Relaxed structures from a DFT study of interstitial Ni in AlN (P63mc)

They can include metastable forms and reference structures, such as a clean host or a free molecule. Learned potentials proposed many of the starting structures, and made any amorphous part.

A periodic cell (Al78N78Ni, charge +1, atomic moments summing to 1 μB), relaxed in r2SCAN:
157
Lattice="10.8748 2.6908 4.9791 6.2141 5.3816 -9.9581 -1.5535 8.0724 9.9581" pbc="T T T"
Al 7.761 6.255 -7.458
N 4.661 6.275 -5.553
N 7.769 6.269 -5.561
N 10.885 6.262 -5.568
Al 4.659 4.482 -4.968
Al 9.332 7.128 -4.961
Al 6.213 7.159 -4.965
Al 12.439 7.155 -4.97
N 4.661 4.482 -3.064
N 7.766 4.486 -3.075
N 6.218 7.177 -3.066
N 9.323 7.173 -3.069
N 12.429 7.177 -3.071
N 15.537 7.177 -3.07
N 13.987 9.865 -3.068
N 7.765 9.865 -3.039
N 10.883 9.857 -3.045
Al 3.106 3.587 -2.479
Al 6.22 3.585 -2.49
Al 4.664 6.278 -2.484
Al 7.772 6.274 -2.481
Al 10.876 6.282 -2.476
Al 13.983 6.284 -2.478
Al 6.198 8.966 -2.466
Al 9.324 8.957 -2.463
Al 12.446 8.961 -2.458
Al 15.54 8.967 -2.474
N 1.55 0.89 -0.587
N 3.11 3.578 -0.569
N 6.224 3.581 -0.593
N 4.668 6.28 -0.579
N 7.776 6.277 -0.585
N 10.877 6.285 -0.579
N 13.979 6.285 -0.578
N 6.212 8.974 -0.579
N 9.321 8.968 -0.573
N 12.432 8.969 -0.567
N 4.66 11.659 -0.581
N 7.765 11.663 -0.579
N 10.875 11.655 -0.579
N 13.977 11.659 -0.58
Al 3.109 1.765 -0.023
Al 1.565 4.489 0.011
Al 4.677 4.477 -0.023
Al 7.771 4.483 0.004
Al 10.864 4.496 0.011
Al 3.111 7.19 -0.025
Al 6.232 7.182 -0.014
Al 9.326 7.174 0.013
Al 12.428 7.177 0.018
Al 4.657 9.87 0.008
Al 7.768 9.87 0.008
Al 10.877 9.864 0.015
Al 13.985 9.866 0.015
Al 6.209 12.553 0.01
Al 9.323 12.552 0.007
Al 12.425 12.558 0.007
N 3.115 1.716 1.871
N 0.009 1.797 1.915
N 4.691 4.469 1.877
N 7.778 4.484 1.905
N 10.876 4.489 1.91
N 3.11 7.208 1.874
N 6.254 7.193 1.884
N 9.33 7.173 1.912
N 12.431 7.175 1.919
N 4.663 9.872 1.907
N 7.77 9.867 1.903
N 10.875 9.862 1.914
N 13.984 9.867 1.918
N 6.213 12.546 1.907
N 9.325 12.541 1.901
N 12.428 12.557 1.902
N 15.534 12.56 1.905
N 1.587 4.502 1.952
Al 3.157 3.458 2.393
Al 4.722 6.314 2.392
Al 1.469 6.383 2.39
Al 6.241 3.576 2.494
Al 9.329 3.587 2.5
Al 7.787 6.274 2.497
Al 10.879 6.279 2.506
Al 3.107 8.994 2.492
Al 6.22 8.982 2.49
Al 9.318 8.967 2.491
Al 12.427 8.969 2.498
Al 4.66 11.662 2.5
Al 7.77 11.655 2.495
Al 10.879 11.658 2.49
Al 13.979 11.666 2.492
Al 9.343 14.318 2.493
Al 12.435 14.346 2.498
Ni 3.037 5.338 3.672
N 3.135 3.508 4.393
N -0.02 3.576 4.407
N 6.245 3.571 4.395
N 9.334 3.588 4.4
N 1.499 6.339 4.39
N 4.65 6.271 4.386
N 7.767 6.275 4.398
N 10.886 6.284 4.414
N 3.101 8.999 4.394
N 6.205 8.96 4.389
N 9.31 8.963 4.388
N 12.424 8.971 4.409
N 4.661 11.662 4.399
N 7.768 11.654 4.394
N 10.875 11.664 4.385
N 13.983 11.668 4.387
N 12.436 14.346 4.397
Al 7.789 4.481 4.992
Al 10.883 4.485 4.992
Al 6.219 7.174 4.985
Al 9.324 7.177 4.989
Al 3.089 7.267 5.05
Al 1.539 9.883 4.989
Al 4.665 9.876 4.985
Al 7.76 9.862 4.981
Al 10.851 9.878 4.95
Al 6.216 12.549 4.987
Al 9.321 12.548 4.984
Al 12.428 12.555 4.981
Al 13.985 15.247 4.988
Al 1.479 4.44 5.068
Al 4.736 4.419 5.053
N 10.812 9.909 6.847
N -0.008 7.178 6.885
N 3.105 7.18 6.909
N 6.21 7.17 6.879
N 9.326 7.177 6.892
N 1.552 9.865 6.892
N 4.658 9.864 6.881
N 7.753 9.867 6.88
N 9.309 12.568 6.882
N 12.422 12.563 6.884
Al 1.542 6.288 7.49
Al 4.665 6.277 7.489
Al 7.767 6.275 7.48
Al 10.874 6.277 7.49
Al -0.007 8.97 7.476
Al 3.11 8.982 7.486
Al 6.208 8.968 7.473
Al 9.295 8.973 7.472
Al 7.762 11.661 7.473
Al 10.856 11.692 7.474
N 3.115 8.963 9.371
N 6.211 8.967 9.371
N 9.31 8.974 9.37
N 7.767 11.662 9.373
N 10.862 11.677 9.374
Al 9.303 7.182 9.967
Al 4.664 9.864 9.964
Al 7.757 9.87 9.965
Al 10.835 9.895 9.972
N 4.665 9.859 11.864
N 7.767 9.868 11.864
Al 9.315 8.97 12.46

A periodic cell (Al32N32Ni, charge +3, net moment 1 μB), relaxed in HSE06:
65
Lattice="7.7677 2.6908 -4.9791 -1.5535 8.0724 -4.9791 7.7677 2.6908 4.9791" pbc="T T T"
N 7.768 9.866 -8.062
N 4.61 9.896 -8.042
Al 6.173 9.016 -7.481
Al 3.102 8.969 -7.408
N 7.886 6.208 -5.651
N 4.682 6.283 -5.591
N 6.219 8.945 -5.593
N 9.331 8.962 -5.564
N 3.126 8.953 -5.534
N 10.847 11.673 -5.516
Al 3.124 7.161 -4.954
Al 6.204 7.179 -4.997
Al 7.766 9.821 -5.016
Al 4.677 9.855 -4.959
Al 10.863 9.879 -4.96
Al 12.407 12.56 -4.963
Al 7.72 4.423 -4.893
Al 9.36 7.242 -4.891
N 4.791 4.556 -3.127
N 3.11 7.16 -3.059
N 6.255 7.15 -3.109
N 12.426 7.176 -3.076
N 7.769 9.718 -3.123
N 4.669 9.859 -3.064
N 10.819 9.891 -3.059
N 13.855 9.938 -3.134
N 1.552 4.408 -3.007
N 7.804 4.476 -3.037
N 10.889 4.474 -3.03
N 9.343 7.146 -3.034
Al 3.319 3.738 -2.592
Al 6.256 3.593 -2.453
Al 1.557 6.287 -2.463
Al 4.69 6.315 -2.492
Al 7.782 6.267 -2.451
Al 6.194 8.924 -2.494
Al 3.121 8.957 -2.451
Al 12.365 8.98 -2.501
Al 9.344 3.574 -2.447
Al 10.897 6.264 -2.448
Al 9.334 8.927 -2.45
Ni 1.569 2.686 -1.715
N 1.565 0.96 -0.647
N 3.088 3.564 -0.63
N 6.217 3.585 -0.556
N 4.636 6.275 -0.6
N 13.991 6.27 -0.59
N 6.206 8.995 -0.6
N 9.318 3.57 -0.536
N 7.752 6.286 -0.539
N 10.886 6.287 -0.537
N 9.321 8.961 -0.546
Al 4.68 4.499 0.013
Al 7.768 4.485 -0.005
Al 10.847 4.499 0.002
Al 6.166 7.203 -0.046
Al 9.32 7.16 0.001
Al 12.464 7.195 -0.039
Al 7.763 9.847 0.005
Al 3.188 1.76 0.091
N 7.804 4.506 1.946
N 10.763 4.547 2.019
Al 7.559 6.376 2.325
Al 9.278 3.339 2.361
Al 6.202 3.571 2.507

A periodic cell (Al32N32Ni, charge +2, net moment 2 μB), relaxed in HSE06:
65
Lattice="7.7677 2.6908 -4.9791 -1.5535 8.0724 -4.9791 7.7677 2.6908 4.9791" pbc="T T T"
N 4.681 9.888 -8.084
N 7.739 9.884 -8.084
Al 3.105 8.963 -7.455
Al 6.208 8.898 -7.389
N 4.701 6.266 -5.556
N 7.767 6.401 -5.607
N 3.11 8.969 -5.559
N 9.301 8.981 -5.57
N 10.769 11.6 -5.608
N 6.199 8.992 -5.526
Al 7.767 4.693 -5.1
Al 12.248 12.454 -5.101
Al 3.16 7.166 -4.982
Al 9.338 7.206 -4.976
Al 10.857 9.837 -4.976
Al 4.662 4.484 -4.949
Al 6.202 7.208 -4.946
Al 4.646 9.877 -4.939
Al 7.763 9.87 -4.944
Ni 7.768 2.691 -4.135
N 1.556 4.499 -3.092
N 4.641 4.497 -3.059
N 7.76 4.457 -3.105
N 10.875 4.492 -3.079
N 3.096 7.167 -3.092
N 9.325 7.154 -3.083
N 12.437 7.171 -3.051
N 10.896 9.874 -3.083
N 13.976 9.863 -3.08
N 6.218 7.177 -3.049
N 4.654 9.861 -3.031
N 7.781 9.859 -3.035
Al 3.094 3.593 -2.474
Al 1.557 6.277 -2.488
Al 4.65 6.288 -2.474
Al 7.772 6.284 -2.476
Al 10.888 6.277 -2.477
Al 3.081 8.948 -2.523
Al 9.363 8.946 -2.527
Al 6.219 8.972 -2.482
Al 12.437 8.96 -2.477
Al 6.14 3.631 -2.405
Al 9.38 3.63 -2.41
N 3.099 3.588 -0.578
N 10.906 6.25 -0.577
N 4.657 6.287 -0.579
N 7.77 6.277 -0.58
N 9.435 8.905 -0.637
N 1.515 0.871 -0.538
N 6.201 3.595 -0.542
N 9.294 3.591 -0.547
N 14.028 6.253 -0.532
N 6.217 9.016 -0.538
Al 7.954 9.759 -0.122
Al 3.109 1.801 0.014
Al 4.643 4.496 0.029
Al 7.751 4.493 0.04
Al 10.842 4.479 0.034
Al 9.356 7.135 -0.003
Al 6.209 7.17 0.013
N 7.769 4.494 1.948
N 10.876 4.481 1.931
Al 6.217 3.587 2.5
Al 9.322 3.583 2.497
Al 7.774 6.313 2.456

A periodic cell (Al32N32Ni, charge +1, net moment 1 μB), relaxed in HSE06:
65
Lattice="7.7677 2.6908 -4.9791 -1.5535 8.0724 -4.9791 7.7677 2.6908 4.9791" pbc="T T T"
Ni 6.22 10.701 -8.84
N 4.586 9.855 -8.053
N 7.849 9.845 -8.049
Al 6.217 8.893 -7.387
N 4.68 6.284 -5.563
N 7.767 6.328 -5.589
N 3.105 8.968 -5.553
N 9.323 8.965 -5.555
N 10.809 11.627 -5.605
N 6.211 8.976 -5.534
Al 7.757 4.575 -5.074
Al 12.291 12.532 -5.075
Al 4.649 4.497 -4.974
Al 3.138 7.173 -4.977
Al 9.331 7.18 -4.976
Al 4.65 9.869 -4.957
Al 7.776 9.862 -4.957
Al 10.87 9.853 -4.974
Al 6.212 7.184 -4.949
N 1.56 4.483 -3.084
N 4.639 4.503 -3.072
N 7.76 4.481 -3.071
N 10.884 4.498 -3.083
N 3.121 7.169 -3.085
N 6.223 7.183 -3.055
N 9.321 7.157 -3.083
N 12.418 7.185 -3.077
N 4.66 9.866 -3.056
N 7.776 9.861 -3.054
N 10.88 9.865 -3.082
N 13.979 9.859 -3.072
Al 3.098 3.586 -2.485
Al 1.59 6.262 -2.475
Al 4.663 6.291 -2.478
Al 7.772 6.275 -2.479
Al 10.882 6.283 -2.485
Al 9.346 8.947 -2.521
Al 3.098 8.956 -2.52
Al 6.218 8.979 -2.471
Al 12.428 8.967 -2.483
Al 10.845 11.645 -2.473
Al 6.128 3.619 -2.419
Al 9.401 3.615 -2.42
N 1.561 0.906 -0.601
N 3.109 3.594 -0.589
N 6.2 3.593 -0.556
N 9.311 3.587 -0.561
N 4.666 6.293 -0.582
N 7.765 6.284 -0.58
N 10.881 6.268 -0.586
N 13.96 6.294 -0.608
N 9.394 8.93 -0.629
N 6.216 9.016 -0.538
Al 7.911 9.829 -0.099
Al 3.109 1.807 -0.001
Al 4.645 4.502 0.015
Al 7.757 4.493 0.016
Al 10.858 4.488 0.018
Al 6.214 7.188 0.013
Al 9.335 7.155 0.002
N 7.762 4.49 1.912
N 10.867 4.486 1.905
Al 6.2 3.599 2.475
Al 9.32 3.592 2.478
Al 7.775 6.29 2.471

A periodic cell (Al32N32Ni), relaxed in HSE06:
65
Lattice="7.7677 2.6908 -4.9791 -1.5535 8.0724 -4.9791 7.7677 2.6908 4.9791" pbc="T T T"
Ni 6.222 10.755 -8.442
N 4.564 9.822 -8.045
N 7.867 9.814 -8.045
Al 6.217 8.865 -7.403
N 4.663 6.282 -5.572
N 7.769 6.293 -5.59
N 3.101 8.962 -5.561
N 9.334 8.963 -5.565
N 10.863 11.652 -5.591
N 6.215 8.954 -5.539
Al 7.765 4.504 -5.018
Al 3.109 7.172 -4.979
Al 6.215 7.159 -4.963
Al 9.322 7.173 -4.981
Al 4.652 9.864 -4.985
Al 7.779 9.861 -4.986
Al 10.877 9.868 -4.981
Al 12.41 12.55 -5.018
N 1.56 4.47 -3.084
N 4.628 4.504 -3.086
N 10.902 4.507 -3.088
N 7.761 4.589 -3.067
N 3.125 7.177 -3.084
N 6.211 7.183 -3.079
N 9.326 7.185 -3.084
N 12.416 7.184 -3.081
N 13.977 9.833 -3.087
N 4.661 9.872 -3.091
N 7.772 9.864 -3.09
N 10.869 9.858 -3.084
Al 3.098 3.579 -2.49
Al 1.597 6.254 -2.483
Al 4.664 6.292 -2.489
Al 7.77 6.319 -2.478
Al 10.876 6.292 -2.49
Al 3.12 8.968 -2.506
Al 6.214 8.975 -2.515
Al 9.324 8.968 -2.503
Al 12.418 8.963 -2.49
Al 10.84 11.638 -2.478
Al 6.125 3.639 -2.428
Al 9.413 3.637 -2.425
N 1.571 0.907 -0.628
N 3.108 3.588 -0.593
N 6.196 3.599 -0.561
N 9.335 3.596 -0.561
N 4.661 6.278 -0.592
N 7.771 6.288 -0.582
N 10.874 6.276 -0.593
N 13.959 6.292 -0.629
N 6.214 8.95 -0.628
N 9.338 8.96 -0.608
Al 3.104 1.796 -0.009
Al 4.641 4.496 0.015
Al 7.767 4.494 -0.006
Al 10.89 4.492 0.015
Al 6.212 7.178 -0.009
Al 9.326 7.176 0
Al 12.424 7.178 -0.011
Al 7.79 9.854 -0.039
N 7.764 4.483 1.888
N 10.866 4.485 1.9
Al 6.205 3.594 2.464
Al 9.317 3.586 2.464
Al 7.775 6.269 2.474

A periodic cell (Al32N32Ni, charge -1, net moment 1 μB), relaxed in HSE06:
65
Lattice="7.7677 2.6908 -4.9791 -1.5535 8.0724 -4.9791 7.7677 2.6908 4.9791" pbc="T T T"
Ni 6.224 10.758 -8.42
N 4.568 9.811 -7.981
N 7.874 9.806 -7.978
Al 6.222 8.867 -7.386
N 7.772 6.245 -5.579
N 4.638 6.292 -5.574
N 3.098 8.96 -5.55
N 10.906 11.674 -5.579
N 6.225 8.932 -5.522
N 9.355 8.95 -5.55
Al 7.765 4.391 -4.997
Al 6.221 7.127 -4.976
Al 3.081 7.177 -4.97
Al 9.312 7.155 -4.976
Al 4.656 9.855 -5.004
Al 7.792 9.853 -5.002
Al 10.888 9.885 -4.976
Al 12.508 12.607 -4.997
N 1.561 4.467 -3.074
N 4.632 4.502 -3.092
N 10.906 4.51 -3.083
N 3.127 7.178 -3.074
N 6.211 7.162 -3.103
N 9.317 7.193 -3.078
N 12.393 7.197 -3.103
N 13.976 9.828 -3.083
N 4.661 9.873 -3.116
N 7.77 9.865 -3.112
N 10.858 9.862 -3.078
N 7.77 4.593 -3.002
Al 6.213 8.959 -2.552
Al 3.102 3.575 -2.492
Al 1.603 6.251 -2.465
Al 4.669 6.29 -2.492
Al 7.767 6.321 -2.468
Al 10.865 6.298 -2.49
Al 3.133 8.976 -2.492
Al 9.307 8.978 -2.486
Al 12.407 8.969 -2.49
Al 10.838 11.64 -2.468
Al 6.133 3.635 -2.414
Al 9.414 3.633 -2.407
N 1.627 0.941 -0.701
N 13.897 6.328 -0.703
N 6.213 8.884 -0.702
N 3.11 3.592 -0.595
N 4.659 6.275 -0.595
N 7.771 6.292 -0.571
N 10.852 6.292 -0.595
N 9.296 8.984 -0.589
N 6.192 3.601 -0.546
N 9.359 3.598 -0.543
Al 3.11 1.799 -0.013
Al 4.634 4.5 0.006
Al 7.775 4.494 -0.024
Al 10.92 4.504 0.003
Al 6.211 7.171 -0.014
Al 9.307 7.198 0.009
Al 12.409 7.187 -0.025
Al 7.692 9.91 -0.019
N 7.763 4.482 1.864
N 10.885 4.495 1.876
Al 6.19 3.602 2.426
Al 9.33 3.595 2.427
Al 7.775 6.253 2.487

A periodic cell (Al32N32Ni, charge -2), relaxed in HSE06:
65
Lattice="7.7677 2.6908 -4.9791 -1.5535 8.0724 -4.9791 7.7677 2.6908 4.9791" pbc="T T T"
N 7.818 9.876 -8.032
N 4.77 9.961 -7.893
Al 6.279 8.971 -7.472
N 3.116 8.967 -5.683
N 4.718 6.255 -5.606
N 7.814 6.254 -5.584
N 6.265 8.935 -5.607
N 9.303 8.943 -5.552
Al 3.102 7.141 -5.188
Al 4.691 9.892 -5.188
Al 7.796 4.489 -4.958
Al 6.255 7.155 -5.01
Al 9.334 7.152 -4.958
Al 7.751 9.857 -4.95
Al 4.662 4.507 -4.95
Al 0.026 7.174 -4.945
Al 10.775 9.786 -4.784
Al 12.451 12.687 -4.786
N 10.826 11.69 -4.685
N 3.048 7.057 -3.358
N 4.738 9.981 -3.358
N 6.307 7.124 -3.158
N 1.549 4.498 -3.062
N 4.663 4.528 -3.061
N 7.826 4.491 -3.068
N 10.938 4.452 -3.103
N 9.348 7.125 -3.068
N 12.448 7.132 -3.053
N 7.734 9.847 -3.061
N 14.006 9.854 -3.05
N 10.849 9.729 -2.913
Al 3.28 8.874 -2.774
Al 10.856 11.674 -2.711
Al 0.028 3.575 -2.481
Al 9.384 3.585 -2.478
Al 6.235 3.684 -2.465
Al 10.912 6.23 -2.476
Al 1.6 6.297 -2.506
Al 7.791 6.268 -2.483
Al 4.636 6.446 -2.482
Al 6.059 8.91 -2.481
Al 9.25 8.906 -2.465
Al 12.46 8.917 -2.492
Al 3.111 3.64 -2.442
Ni 4.38 8.236 -0.99
N 1.556 0.881 -0.555
N 3.125 3.597 -0.552
N 9.332 3.589 -0.571
N 6.228 3.66 -0.618
N 7.788 6.268 -0.574
N 10.881 6.271 -0.568
N 13.997 6.311 -0.573
N 9.269 8.925 -0.618
N 4.663 6.229 -0.478
N 6.262 8.997 -0.477
Al 3.142 1.776 -0.053
Al 4.678 4.469 0.034
Al 7.772 4.478 0.024
Al 9.331 7.179 0.023
Al 10.824 4.514 0.139
Al 6.247 7.16 0.051
N 7.755 4.488 1.918
N 10.741 4.566 2.033
Al 6.223 3.542 2.473
Al 9.281 3.563 2.535

A periodic cell (Al32N32Ni, charge +4), relaxed in HSE06:
65
Lattice="7.7677 2.6908 -4.9791 -1.5535 8.0724 -4.9791 7.7677 2.6908 4.9791" pbc="T T T"
N 7.767 9.865 -8.062
N 4.608 9.906 -8.036
Al 6.161 9.021 -7.478
Al 3.115 8.963 -7.402
N 7.884 6.209 -5.662
N 4.679 6.28 -5.592
N 6.22 8.95 -5.592
N 9.327 8.963 -5.563
N 3.126 8.956 -5.53
N 10.856 11.669 -5.52
Al 4.701 4.508 -5.012
Al 3.125 7.162 -4.954
Al 6.181 7.192 -4.986
Al 7.765 9.817 -5.012
Al 4.679 9.854 -4.954
Al 10.857 9.88 -4.956
Al 12.405 12.562 -4.956
Al 7.707 4.437 -4.891
Al 9.331 7.248 -4.891
N 4.795 4.554 -3.119
N 3.114 7.156 -3.062
N 6.251 7.152 -3.103
N 12.427 7.173 -3.084
N 7.773 9.712 -3.119
N 4.679 9.866 -3.062
N 10.812 9.889 -3.057
N 13.843 9.945 -3.137
N 1.55 4.376 -2.985
N 7.809 4.475 -3.038
N 10.892 4.473 -3.03
N 9.348 7.141 -3.038
Al 3.329 3.713 -2.633
Al 6.264 3.597 -2.451
Al 1.565 6.298 -2.451
Al 4.688 6.31 -2.491
Al 7.782 6.268 -2.457
Al 6.198 8.927 -2.491
Al 9.336 8.918 -2.451
Al 3.127 8.956 -2.451
Al 12.355 8.986 -2.499
Al 9.347 3.577 -2.444
Al 10.895 6.259 -2.444
Ni 1.556 2.687 -1.759
N 1.563 1.018 -0.683
N 3.005 3.515 -0.683
N 4.628 6.271 -0.599
N 13.988 6.273 -0.584
N 6.203 8.998 -0.599
N 6.223 3.591 -0.539
N 9.32 3.567 -0.529
N 7.747 6.288 -0.542
N 10.89 6.286 -0.529
N 9.321 8.956 -0.54
Al 4.702 4.514 0.014
Al 7.788 4.498 -0.015
Al 10.859 4.491 -0.014
Al 9.318 7.148 -0.015
Al 6.162 7.203 -0.044
Al 7.762 9.812 0.015
Al 3.19 1.744 0.098
N 7.858 4.539 1.993
N 10.772 4.542 2.005
Al 9.321 3.329 2.346
Al 7.539 6.408 2.348
Al 6.201 3.564 2.528

A periodic cell (Al32N32Ni, charge +4), relaxed in DD-RSH-CAM:
65
Lattice="7.7677 2.6908 -4.9791 -1.5535 8.0724 -4.9791 7.7677 2.6908 4.9791" pbc="T T T"
N 7.767 9.864 -8.061
N 4.608 9.905 -8.034
Al 6.161 9.019 -7.476
Al 3.114 8.963 -7.399
N 7.898 6.201 -5.673
N 4.679 6.279 -5.591
N 6.22 8.95 -5.59
N 9.327 8.963 -5.56
N 3.126 8.956 -5.527
N 10.855 11.669 -5.52
Al 3.124 7.161 -4.952
Al 6.178 7.194 -4.983
Al 7.765 9.817 -5.012
Al 4.679 9.855 -4.952
Al 10.857 9.882 -4.955
Al 12.404 12.561 -4.955
Al 7.707 4.437 -4.893
Al 9.33 7.249 -4.893
N 4.791 4.552 -3.119
N 3.114 7.155 -3.06
N 6.25 7.153 -3.101
N 12.428 7.174 -3.083
N 7.773 9.716 -3.119
N 4.679 9.866 -3.06
N 10.813 9.889 -3.055
N 13.846 9.943 -3.135
N 1.551 4.365 -2.979
N 7.807 4.475 -3.042
N 10.892 4.473 -3.034
N 9.348 7.143 -3.041
Al 3.329 3.712 -2.636
Al 6.263 3.597 -2.451
Al 4.687 6.309 -2.49
Al 7.782 6.268 -2.459
Al 6.199 8.928 -2.49
Al 9.336 8.919 -2.451
Al 3.126 8.956 -2.45
Al 12.357 8.987 -2.497
Al 9.346 3.577 -2.447
Al 1.566 6.297 -2.447
Al 10.894 6.259 -2.447
Ni 1.556 2.687 -1.759
N 1.563 1.034 -0.694
N 2.991 3.508 -0.694
N 4.629 6.272 -0.598
N 13.988 6.273 -0.582
N 6.203 8.997 -0.598
N 6.225 3.592 -0.541
N 9.32 3.568 -0.532
N 7.748 6.288 -0.543
N 10.89 6.286 -0.531
N 9.321 8.954 -0.541
Al 4.708 4.516 0.017
Al 7.789 4.5 -0.015
Al 10.858 4.492 -0.015
Al 9.318 7.146 -0.015
Al 6.162 7.203 -0.042
Al 12.468 7.199 -0.033
Al 7.762 9.807 0.017
Al 3.189 1.744 0.096
N 7.868 4.544 2
N 10.762 4.547 2.012
Al 9.322 3.33 2.343
Al 7.54 6.407 2.345
Al 6.202 3.564 2.531

A periodic cell (Al32N32Ni, charge +3, net moment 1 μB), relaxed in DD-RSH-CAM:
65
Lattice="7.7677 2.6908 -4.9791 -1.5535 8.0724 -4.9791 7.7677 2.6908 4.9791" pbc="T T T"
N 4.629 9.893 -8.039
N 7.765 9.864 -8.046
Al 6.181 9.004 -7.478
Al 3.101 8.97 -7.448
N 4.673 6.283 -5.579
N 7.795 6.26 -5.596
N 6.214 8.952 -5.579
N 9.329 8.967 -5.567
N 3.127 8.956 -5.537
N 10.871 11.661 -5.52
Al -0.002 7.17 -4.972
Al 3.121 7.159 -4.975
Al 6.221 7.169 -4.983
Al 7.765 9.828 -5.02
Al 4.68 9.858 -4.975
Al 10.866 9.861 -4.975
Al 12.427 12.563 -4.974
Al 7.712 4.448 -4.9
Al 9.322 7.239 -4.901
N 4.77 4.544 -3.119
N 3.113 7.167 -3.058
N 6.236 7.161 -3.08
N 12.427 7.176 -3.066
N 7.769 9.738 -3.12
N 4.669 9.862 -3.058
N 10.834 9.878 -3.061
N 13.869 9.929 -3.128
N 1.552 4.437 -3.031
N 7.796 4.479 -3.037
N 10.891 4.474 -3.025
N 9.339 7.151 -3.038
Al 3.287 3.701 -2.62
Al 6.252 3.598 -2.459
Al 9.334 3.575 -2.454
Al 1.554 6.275 -2.479
Al 4.687 6.305 -2.492
Al 7.777 6.272 -2.456
Al 10.889 6.27 -2.454
Al 6.204 8.93 -2.492
Al 9.329 8.93 -2.46
Al 3.122 8.958 -2.479
Al 12.379 8.978 -2.498
Ni 1.556 2.686 -1.659
N 1.566 0.921 -0.613
N 3.091 3.561 -0.614
N 6.215 3.583 -0.555
N 4.641 6.268 -0.593
N 13.985 6.269 -0.586
N 6.212 8.988 -0.593
N 9.323 8.968 -0.556
N 9.321 3.575 -0.538
N 7.756 6.283 -0.547
N 10.883 6.282 -0.539
Al 4.662 4.486 0.008
Al 7.768 4.491 0.007
Al 10.863 4.489 -0.008
Al 6.178 7.194 -0.043
Al 9.314 7.17 0.009
Al 12.457 7.193 -0.039
Al 3.175 1.751 0.083
N 7.807 4.507 1.948
N 10.831 4.508 1.964
Al 9.312 3.372 2.355
Al 7.582 6.386 2.365
Al 6.216 3.585 2.502

A periodic cell (Al32N32Ni, charge +2, net moment 2 μB), relaxed in DD-RSH-CAM:
65
Lattice="7.7677 2.6908 -4.9791 -1.5535 8.0724 -4.9791 7.7677 2.6908 4.9791" pbc="T T T"
N 4.678 9.885 -8.086
N 7.743 9.881 -8.086
Al 3.104 8.963 -7.454
Al 6.209 8.899 -7.387
N 4.703 6.267 -5.555
N 7.766 6.4 -5.609
N 3.108 8.966 -5.557
N 9.303 8.98 -5.569
N 10.769 11.601 -5.609
N 6.198 8.99 -5.526
Al 7.767 4.696 -5.106
Al 12.245 12.453 -5.107
Al 3.161 7.163 -4.981
Al 9.337 7.205 -4.976
Al 10.857 9.838 -4.976
Al 4.664 4.483 -4.947
Al 6.204 7.208 -4.942
Al 4.644 9.877 -4.94
Al 7.763 9.869 -4.946
Ni 7.768 2.691 -4.143
N 1.557 4.498 -3.092
N 4.644 4.495 -3.056
N 7.761 4.461 -3.107
N 10.873 4.492 -3.075
N 3.098 7.167 -3.092
N 9.326 7.155 -3.084
N 10.896 9.873 -3.084
N 13.975 9.865 -3.075
N 6.216 7.178 -3.047
N 12.435 7.172 -3.049
N 4.652 9.86 -3.032
N 7.783 9.858 -3.038
Al 3.095 3.594 -2.473
Al 1.558 6.276 -2.487
Al 4.649 6.287 -2.473
Al 7.772 6.285 -2.475
Al 10.888 6.277 -2.476
Al 3.079 8.947 -2.525
Al 9.363 8.945 -2.528
Al 6.219 8.975 -2.481
Al 12.437 8.96 -2.476
Al 6.142 3.63 -2.404
Al 9.38 3.629 -2.408
N 3.098 3.587 -0.577
N 10.907 6.248 -0.576
N 4.657 6.287 -0.577
N 7.771 6.28 -0.578
N 9.434 8.905 -0.639
N 1.514 0.871 -0.54
N 6.2 3.596 -0.544
N 9.295 3.592 -0.547
N 14.028 6.252 -0.535
N 6.217 9.017 -0.54
Al 7.957 9.758 -0.128
Al 3.108 1.801 0.017
Al 4.644 4.495 0.032
Al 7.751 4.494 0.039
Al 10.841 4.478 0.037
Al 9.359 7.136 -0.002
Al 6.209 7.172 0.017
N 7.769 4.496 1.947
N 10.874 4.482 1.932
Al 6.218 3.586 2.499
Al 9.319 3.582 2.498
Al 7.774 6.315 2.454

A periodic cell (Al32N32Ni, charge +1, net moment 1 μB), relaxed in DD-RSH-CAM:
65
Lattice="7.7677 2.6908 -4.9791 -1.5535 8.0724 -4.9791 7.7677 2.6908 4.9791" pbc="T T T"
Ni 6.223 10.716 -8.925
N 7.834 9.844 -8.04
N 4.608 9.86 -8.046
Al 3.085 8.956 -7.451
Al 6.218 8.905 -7.397
N 4.685 6.283 -5.562
N 7.766 6.341 -5.591
N 3.104 8.964 -5.552
N 9.322 8.966 -5.555
N 10.805 11.624 -5.603
N 6.208 8.98 -5.534
Al 7.754 4.593 -5.079
Al 12.286 12.525 -5.074
Al 4.65 4.496 -4.971
Al 3.143 7.169 -4.976
Al 6.211 7.192 -4.95
Al 9.331 7.184 -4.974
Al 4.648 9.871 -4.957
Al 7.772 9.864 -4.959
Al 10.868 9.853 -4.973
N 1.56 4.482 -3.085
N 4.641 4.5 -3.07
N 7.759 4.481 -3.075
N 10.882 4.496 -3.079
N 3.118 7.169 -3.084
N 6.22 7.185 -3.053
N 9.321 7.157 -3.082
N 12.419 7.183 -3.074
N 4.657 9.864 -3.055
N 7.777 9.861 -3.056
N 10.882 9.867 -3.081
N 13.978 9.86 -3.073
Al 3.099 3.585 -2.483
Al 1.588 6.26 -2.474
Al 4.663 6.289 -2.478
Al 7.77 6.279 -2.478
Al 10.881 6.282 -2.483
Al 9.347 8.949 -2.521
Al 3.095 8.955 -2.518
Al 6.219 8.982 -2.474
Al 12.429 8.966 -2.481
Al 6.138 3.617 -2.42
Al 9.389 3.61 -2.421
N 1.559 0.901 -0.588
N 3.106 3.593 -0.587
N 6.199 3.595 -0.553
N 9.306 3.59 -0.555
N 4.662 6.291 -0.582
N 7.768 6.285 -0.579
N 10.885 6.262 -0.584
N 13.959 6.293 -0.607
N 9.401 8.925 -0.628
N 6.217 9.009 -0.542
Al 7.919 9.815 -0.092
Al 3.11 1.807 0.005
Al 4.644 4.501 0.017
Al 7.754 4.495 0.02
Al 10.854 4.484 0.022
Al 6.211 7.183 0.014
Al 9.342 7.152 0.001
N 7.764 4.491 1.918
N 10.868 4.483 1.912
Al 6.202 3.596 2.475
Al 9.319 3.587 2.485
Al 7.774 6.295 2.469
